Relaxed structures: Sn2Ge3S2Te3

A uniaxial stress strained Sn2Ge3S2Te3 along [100]. Positive strain is tensile. Indices refer to the conventional cell of the ordered crystal (Cm). On the hexagonal axes of the simpler crystal in which S and Ge aren't told apart, [100] is of the type <10-10>. The atoms and the rest of the lattice relaxed, so that the only stress is the imposed one.

Sn2Ge3S2Te3 (Cm), relaxed in HSE06:
{"group": "Cm", "cell": {"a": 7.706, "b": 4.145, "c": 16.937, "beta": 96.08}, "sites": [["Ge", "2a", 0.0246, 0, 0.004], ["Ge", "2a", 0.1288, 0.5, 0.799], ["Ge", "2a", 0.3047, 0.5, 0.4001], ["S", "2a", 0.1474, 0.5, 0.0819], ["S", "2a", 0.3511, 0.5, 0.7062], ["Sn", "2a", 0.2019, 0, 0.6183], ["Sn", "2a", 0.3969, 0, 0.1819], ["Te", "2a", 0.0624, 0, 0.2938], ["Te", "2a", 0.275, 0, 0.897], ["Te", "2a", 0.4602, 0, 0.497]]}

Sn2Ge3S2Te3 (Cm), relaxed in r2SCAN:
{"group": "Cm", "cell": {"a": 7.827, "b": 4.152, "c": 16.914, "beta": 95.75}, "sites": [["Ge", "2a", 0.0266, 0, 0.004], ["Ge", "2a", 0.1315, 0.5, 0.7995], ["Ge", "2a", 0.3086, 0.5, 0.4003], ["S", "2a", 0.1446, 0.5, 0.0816], ["S", "2a", 0.3475, 0.5, 0.7057], ["Sn", "2a", 0.2018, 0, 0.6184], ["Sn", "2a", 0.3983, 0, 0.1818], ["Te", "2a", 0.0612, 0, 0.293], ["Te", "2a", 0.2743, 0, 0.8972], ["Te", "2a", 0.4586, 0, 0.4975]]}

Sn2Ge3S2Te3 (Cm), -1% uniaxial strain along [100], relaxed in HSE06 (doubtful: two programs disagree under PBEsol):
{"group": "Cm", "cell": {"a": 7.629, "b": 4.15, "c": 16.984, "beta": 96.3}, "sites": [["Ge", "2a", 0.0238, 0, 0.0039], ["Ge", "2a", 0.1278, 0.5, 0.7988], ["Ge", "2a", 0.3031, 0.5, 0.4001], ["S", "2a", 0.1488, 0.5, 0.0819], ["S", "2a", 0.3526, 0.5, 0.7065], ["Sn", "2a", 0.2013, 0, 0.6182], ["Sn", "2a", 0.3959, 0, 0.1818], ["Te", "2a", 0.0631, 0, 0.2939], ["Te", "2a", 0.2755, 0, 0.897], ["Te", "2a", 0.4611, 0, 0.4969]]}

Sn2Ge3S2Te3 (Cm), -1% uniaxial strain along [100], relaxed in PBEsol (doubtful: two programs disagree under PBEsol):
{"group": "Cm", "cell": {"a": 7.248, "b": 4.135, "c": 16.927, "beta": 97.81}, "sites": [["Ge", "2a", 0.012, 0, 0.002], ["Ge", "2a", 0.1152, 0.5, 0.796], ["Ge", "2a", 0.2912, 0.5, 0.3985], ["S", "2a", 0.1604, 0.5, 0.0831], ["S", "2a", 0.37, 0.5, 0.7105], ["Sn", "2a", 0.1985, 0, 0.6185], ["Sn", "2a", 0.3853, 0, 0.1785], ["Te", "2a", 0.0698, 0, 0.2953], ["Te", "2a", 0.2798, 0, 0.8977], ["Te", "2a", 0.4709, 0, 0.4989]]}

Sn2Ge3S2Te3 (Cm), -1% uniaxial strain along [100], relaxed in r2SCAN (doubtful: two programs disagree under PBEsol):
{"group": "Cm", "cell": {"a": 7.753, "b": 4.157, "c": 16.951, "beta": 96.0}, "sites": [["Ge", "2a", 0.026, 0, 0.004], ["Ge", "2a", 0.1308, 0.5, 0.7993], ["Ge", "2a", 0.3071, 0.5, 0.4002], ["S", "2a", 0.1457, 0.5, 0.0818], ["S", "2a", 0.3488, 0.5, 0.7059], ["Sn", "2a", 0.2013, 0, 0.6183], ["Sn", "2a", 0.3974, 0, 0.1817], ["Te", "2a", 0.0618, 0, 0.2932], ["Te", "2a", 0.2747, 0, 0.8971], ["Te", "2a", 0.4594, 0, 0.4975]]}

Sn2Ge3S2Te3 (Cm), -0.5% uniaxial strain along [100], relaxed in HSE06 (doubtful: two programs disagree under PBEsol):
{"group": "Cm", "cell": {"a": 7.668, "b": 4.147, "c": 16.96, "beta": 96.19}, "sites": [["Ge", "2a", 0.0242, 0, 0.0039], ["Ge", "2a", 0.1283, 0.5, 0.7989], ["Ge", "2a", 0.3039, 0.5, 0.4001], ["S", "2a", 0.1481, 0.5, 0.0819], ["S", "2a", 0.3519, 0.5, 0.7063], ["Sn", "2a", 0.2016, 0, 0.6183], ["Sn", "2a", 0.3964, 0, 0.1818], ["Te", "2a", 0.0627, 0, 0.2939], ["Te", "2a", 0.2752, 0, 0.897], ["Te", "2a", 0.4606, 0, 0.497]]}

Sn2Ge3S2Te3 (Cm), -0.5% uniaxial strain along [100], relaxed in PBEsol (doubtful: two programs disagree under PBEsol):
{"group": "Cm", "cell": {"a": 7.285, "b": 4.133, "c": 16.895, "beta": 97.72}, "sites": [["Ge", "2a", 0.013, 0, 0.0021], ["Ge", "2a", 0.1161, 0.5, 0.7961], ["Ge", "2a", 0.2917, 0.5, 0.3986], ["S", "2a", 0.1595, 0.5, 0.0831], ["S", "2a", 0.3692, 0.5, 0.7103], ["Sn", "2a", 0.1989, 0, 0.6186], ["Sn", "2a", 0.3856, 0, 0.1786], ["Te", "2a", 0.0692, 0, 0.2952], ["Te", "2a", 0.2795, 0, 0.8977], ["Te", "2a", 0.4703, 0, 0.4988]]}

Sn2Ge3S2Te3 (Cm), -0.5% uniaxial strain along [100], relaxed in r2SCAN (doubtful: two programs disagree under PBEsol):
{"group": "Cm", "cell": {"a": 7.793, "b": 4.153, "c": 16.932, "beta": 95.88}, "sites": [["Ge", "2a", 0.0264, 0, 0.004], ["Ge", "2a", 0.1313, 0.5, 0.7993], ["Ge", "2a", 0.308, 0.5, 0.4002], ["S", "2a", 0.145, 0.5, 0.0818], ["S", "2a", 0.3481, 0.5, 0.7058], ["Sn", "2a", 0.2017, 0, 0.6183], ["Sn", "2a", 0.3978, 0, 0.1818], ["Te", "2a", 0.0614, 0, 0.2932], ["Te", "2a", 0.2743, 0, 0.8972], ["Te", "2a", 0.4589, 0, 0.4975]]}

Sn2Ge3S2Te3 (Cm), +0.5% uniaxial strain along [100], relaxed in HSE06 (doubtful: two programs disagree under PBEsol):
{"group": "Cm", "cell": {"a": 7.745, "b": 4.142, "c": 16.913, "beta": 95.98}, "sites": [["Ge", "2a", 0.025, 0, 0.004], ["Ge", "2a", 0.1289, 0.5, 0.799], ["Ge", "2a", 0.3055, 0.5, 0.4001], ["S", "2a", 0.1468, 0.5, 0.0819], ["S", "2a", 0.3506, 0.5, 0.7062], ["Sn", "2a", 0.2023, 0, 0.6183], ["Sn", "2a", 0.3973, 0, 0.1819], ["Te", "2a", 0.062, 0, 0.2937], ["Te", "2a", 0.2747, 0, 0.8971], ["Te", "2a", 0.4598, 0, 0.497]]}

Sn2Ge3S2Te3 (Cm), +0.5% uniaxial strain along [100], relaxed in PBEsol (doubtful: two programs disagree under PBEsol):
{"group": "Cm", "cell": {"a": 7.358, "b": 4.128, "c": 16.835, "beta": 97.55}, "sites": [["Ge", "2a", 0.0147, 0, 0.0023], ["Ge", "2a", 0.1178, 0.5, 0.7962], ["Ge", "2a", 0.293, 0.5, 0.3987], ["S", "2a", 0.1577, 0.5, 0.0831], ["S", "2a", 0.3676, 0.5, 0.7099], ["Sn", "2a", 0.1999, 0, 0.6187], ["Sn", "2a", 0.3862, 0, 0.1787], ["Te", "2a", 0.0681, 0, 0.295], ["Te", "2a", 0.2789, 0, 0.8976], ["Te", "2a", 0.4692, 0, 0.4987]]}

Sn2Ge3S2Te3 (Cm), +0.5% uniaxial strain along [100], relaxed in r2SCAN (doubtful: two programs disagree under PBEsol):
{"group": "Cm", "cell": {"a": 7.872, "b": 4.149, "c": 16.885, "beta": 95.63}, "sites": [["Ge", "2a", 0.027, 0, 0.0041], ["Ge", "2a", 0.1318, 0.5, 0.7995], ["Ge", "2a", 0.3096, 0.5, 0.4003], ["S", "2a", 0.1438, 0.5, 0.0816], ["S", "2a", 0.3468, 0.5, 0.7056], ["Sn", "2a", 0.2022, 0, 0.6184], ["Sn", "2a", 0.3989, 0, 0.1819], ["Te", "2a", 0.061, 0, 0.293], ["Te", "2a", 0.2737, 0, 0.8972], ["Te", "2a", 0.4583, 0, 0.4975]]}

Sn2Ge3S2Te3 (Cm), +1% uniaxial strain along [100], relaxed in HSE06 (doubtful: two programs disagree under PBEsol):
{"group": "Cm", "cell": {"a": 7.784, "b": 4.139, "c": 16.895, "beta": 95.85}, "sites": [["Ge", "2a", 0.0255, 0, 0.0041], ["Ge", "2a", 0.1297, 0.5, 0.7991], ["Ge", "2a", 0.306, 0.5, 0.4001], ["S", "2a", 0.1461, 0.5, 0.0818], ["S", "2a", 0.3499, 0.5, 0.706], ["Sn", "2a", 0.2026, 0, 0.6183], ["Sn", "2a", 0.3977, 0, 0.1819], ["Te", "2a", 0.0617, 0, 0.2936], ["Te", "2a", 0.2744, 0, 0.8971], ["Te", "2a", 0.4594, 0, 0.497]]}

Sn2Ge3S2Te3 (Cm), +1% uniaxial strain along [100], relaxed in PBEsol (doubtful: two programs disagree under PBEsol):
{"group": "Cm", "cell": {"a": 7.395, "b": 4.125, "c": 16.806, "beta": 97.46}, "sites": [["Ge", "2a", 0.0155, 0, 0.0024], ["Ge", "2a", 0.1186, 0.5, 0.7962], ["Ge", "2a", 0.2936, 0.5, 0.3988], ["S", "2a", 0.1568, 0.5, 0.0831], ["S", "2a", 0.3669, 0.5, 0.7097], ["Sn", "2a", 0.2003, 0, 0.6188], ["Sn", "2a", 0.3864, 0, 0.1788], ["Te", "2a", 0.0675, 0, 0.295], ["Te", "2a", 0.2786, 0, 0.8976], ["Te", "2a", 0.4687, 0, 0.4986]]}

Sn2Ge3S2Te3 (Cm), +1% uniaxial strain along [100], relaxed in r2SCAN (doubtful: two programs disagree under PBEsol):
{"group": "Cm", "cell": {"a": 7.912, "b": 4.146, "c": 16.863, "beta": 95.53}, "sites": [["Ge", "2a", 0.0273, 0, 0.0041], ["Ge", "2a", 0.1322, 0.5, 0.7995], ["Ge", "2a", 0.3104, 0.5, 0.4003], ["S", "2a", 0.1432, 0.5, 0.0815], ["S", "2a", 0.3462, 0.5, 0.7055], ["Sn", "2a", 0.2026, 0, 0.6184], ["Sn", "2a", 0.3993, 0, 0.1819], ["Te", "2a", 0.0607, 0, 0.2929], ["Te", "2a", 0.2733, 0, 0.8972], ["Te", "2a", 0.4579, 0, 0.4976]]}

Sn2Ge3S2Te3 (Cm), +1% uniaxial strain along [100], other dimensions held, relaxed in HSE06 (doubtful: two programs disagree under PBEsol):
{"group": "Cm", "cell": {"a": 7.784, "b": 4.144, "c": 16.943, "beta": 96.15}, "sites": [["Ge", "2a", 0.0257, 0, 0.0038], ["Ge", "2a", 0.1299, 0.5, 0.7989], ["Ge", "2a", 0.3062, 0.5, 0.4], ["S", "2a", 0.1458, 0.5, 0.082], ["S", "2a", 0.3498, 0.5, 0.7063], ["Sn", "2a", 0.2029, 0, 0.6182], ["Sn", "2a", 0.3976, 0, 0.1818], ["Te", "2a", 0.0614, 0, 0.2938], ["Te", "2a", 0.2743, 0, 0.8972], ["Te", "2a", 0.4594, 0, 0.4971]]}

Sn2Ge3S2Te3 (Cm), +1% uniaxial strain along [100], other dimensions held, relaxed in PBEsol (doubtful: two programs disagree under PBEsol):
{"group": "Cm", "cell": {"a": 7.395, "b": 4.13, "c": 16.868, "beta": 97.71}, "sites": [["Ge", "2a", 0.0157, 0, 0.0022], ["Ge", "2a", 0.119, 0.5, 0.796], ["Ge", "2a", 0.2937, 0.5, 0.3986], ["S", "2a", 0.1563, 0.5, 0.0833], ["S", "2a", 0.3668, 0.5, 0.71], ["Sn", "2a", 0.2008, 0, 0.6185], ["Sn", "2a", 0.3863, 0, 0.1787], ["Te", "2a", 0.0672, 0, 0.2952], ["Te", "2a", 0.2785, 0, 0.8977], ["Te", "2a", 0.4687, 0, 0.4988]]}

Sn2Ge3S2Te3 (Cm), +1% uniaxial strain along [100], other dimensions held, relaxed in r2SCAN (doubtful: two programs disagree under PBEsol):
{"group": "Cm", "cell": {"a": 7.911, "b": 4.151, "c": 16.913, "beta": 95.81}, "sites": [["Ge", "2a", 0.0274, 0, 0.0039], ["Ge", "2a", 0.1323, 0.5, 0.7994], ["Ge", "2a", 0.3106, 0.5, 0.4001], ["S", "2a", 0.1429, 0.5, 0.0817], ["S", "2a", 0.3461, 0.5, 0.7058], ["Sn", "2a", 0.2029, 0, 0.6183], ["Sn", "2a", 0.3994, 0, 0.1818], ["Te", "2a", 0.0605, 0, 0.2931], ["Te", "2a", 0.2732, 0, 0.8973], ["Te", "2a", 0.4578, 0, 0.4977]]}
